Crystal record: Ti2MoNbRu4 (Pmmm)

This crystal was derived from Ti2TaNbRu4 (Pmmm; itself made from NbRu by substitution) by replacing Ta by Mo.

The geometry is from PBE (our DFT code, 420 eV cutoff) under symmetry constraints. Values from the machine-learned potential PET-MAD-S 1.6, r2SCAN (our DFT code) and AM05 (VASP) follow a separate relaxation.

Computing times, on virtual CPUs of a shared Intel Xeon (Granite Rapids) server
Method | k-points | One run
PBE (our DFT code) | 11×6×6 | 2.5 min on 1 CPU
AM05 (VASP) | 11×6×6 | not given
r2SCAN (our DFT code) | 11×6×6 | 1.7 min on 6 CPUs
PET-MAD-S 1.6 | n/a | 1.5 s on 1 CPU
One run is the wall time to compute the 8-atom cell from scratch, at fixed geometry with those k-points, plus any analysis of its bands, orbitals and charges, which differs between methods.

The density of states is a broadened average over interpolated bands, and can be 20% or more from the value at the Fermi level itself. PBE: This metal's phonons change too much with the k-mesh or smearing to give.

Property | Method and value
Formation energy (eV/atom) | PBE gives −0.370, PET-MAD-S 1.6 gives −0.427, r2SCAN gives −0.426
Volume per atom (Å³) | PBE gives 14.99, PET-MAD-S 1.6 gives 14.95, r2SCAN gives 14.77, AM05 gives 14.45
Bulk modulus (GPa) | PBE gives 234, PET-MAD-S 1.6 gives 182
Density of states at E_F (states/eV per atom) | PBE gives 0.88, r2SCAN gives 0.78, AM05 gives 0.84
Shear modulus (GPa) | PBE gives 91, PET-MAD-S 1.6 gives 66

It has no band gap in PBE, and the states at the Fermi level are mainly Ru d and Mo d.

At 0 K, PBE finds no imaginary vibration at the zone centre, though PET-MAD-S 1.6 finds it unstable, with imaginary vibration at the zone centre (down to 48i cm⁻¹).

The crystal is orthorhombic (Pmmm). Its primitive cell in extended XYZ format, in Å:
8
Lattice="3.0428 0 0 0 6.4896 0 0 0 6.0748" pbc="T T T"
Ti 0 0 0
Ti 0 0 3.037
Nb 0 3.245 0
Ru 1.521 1.517 1.529
Ru 1.521 1.517 4.545
Ru 1.521 4.973 1.529
Ru 1.521 4.973 4.545
Mo 0 3.245 3.037